Crystal record: GaBiTeSe (Cm)

GaBiTeSe was built from GaBiTe2 (R-3m) by replacing 50% of the Te by Se in an ordered pattern.

Structure relaxed by r2SCAN in our DFT code. Also run on that structure: r2SCAN+SOC (our DFT code). Relaxed separately: PBEsol (our DFT code).

Computing times, on virtual CPUs of a shared AMD EPYC server
Method | k-points | One run
r2SCAN (our DFT code) | 4×4×4 | 2.4 min on 1 CPU
PBEsol (our DFT code) | 4×4×4 | 73 s on 1 CPU
r2SCAN+SOC (our DFT code) | 4×4×4 | 3.3 min on 4 CPUs
HSE06 (VASP) | 2×2×2 | not given
HISS (our DFT code) | 2×2×2 | 90 s on 1 CPU
G0W0@HSE06 (VASP) | 2×2×2 | not given
evGW@r2SCAN (VASP) | 2×2×2 | not given
One run is the wall time to compute the 12-atom cell from scratch, at fixed geometry with those k-points, plus any analysis of its bands, orbitals and charges, which differs between methods. Semilocal runs correct the energies, forces and stresses of HISS (our DFT code) for a coarse k-mesh, and a single run's time leaves them out.

data_GaBiTeSe
_symmetry_space_group_name_H-M 'Cm'
_symmetry_Int_Tables_number 8
_cell_length_a 7.469
_cell_length_b 13.073
_cell_length_c 7.557
_cell_angle_alpha 90
_cell_angle_beta 109.09
_cell_angle_gamma 90
loop_
_atom_site_label
_atom_site_fract_x
_atom_site_fract_y
_atom_site_fract_z
Ga1 0.1687 0.3194 0.5307
Ga2 0.2048 0 0.5145
Se1 0.4147 0.172 0.7427
Te1 0.9037 0 0.7251
Te2 0.4143 0.3366 0.2496
Se2 0.3979 0 0.2212
Bi1 0.1698 0.1633 0.9957
Bi2 0.6586 0 0.0017

At 0 K, r2SCAN finds no imaginary vibration at the zone centre. Its r2SCAN energy of mixing from GaBiTe2 and GaBiSe2 in the R-3m structure is +10 meV/atom.

Property | Method and value
Band gap (eV) | r2SCAN gives 0.35, PBEsol gives 0.00, r2SCAN+SOC gives 0.00
Formation energy (eV/atom) | r2SCAN gives −0.261, PBEsol gives −0.257
Volume per atom (Å³) | r2SCAN gives 29.05, PBEsol gives 27.38
Bulk modulus (GPa) | PBEsol gives 37
Shear modulus (GPa) | PBEsol gives 26

In r2SCAN the valence edge is mainly Ga s, Se p and Te p; the conduction edge is mainly Bi p and Ga p. evGW@r2SCAN tends to overestimate gaps. The self-consistent evGW@r2SCAN in the program VASP gives a band gap of 0.33 eV. The hybrid HISS in our DFT code disagrees on the band gap, giving 0.67 eV.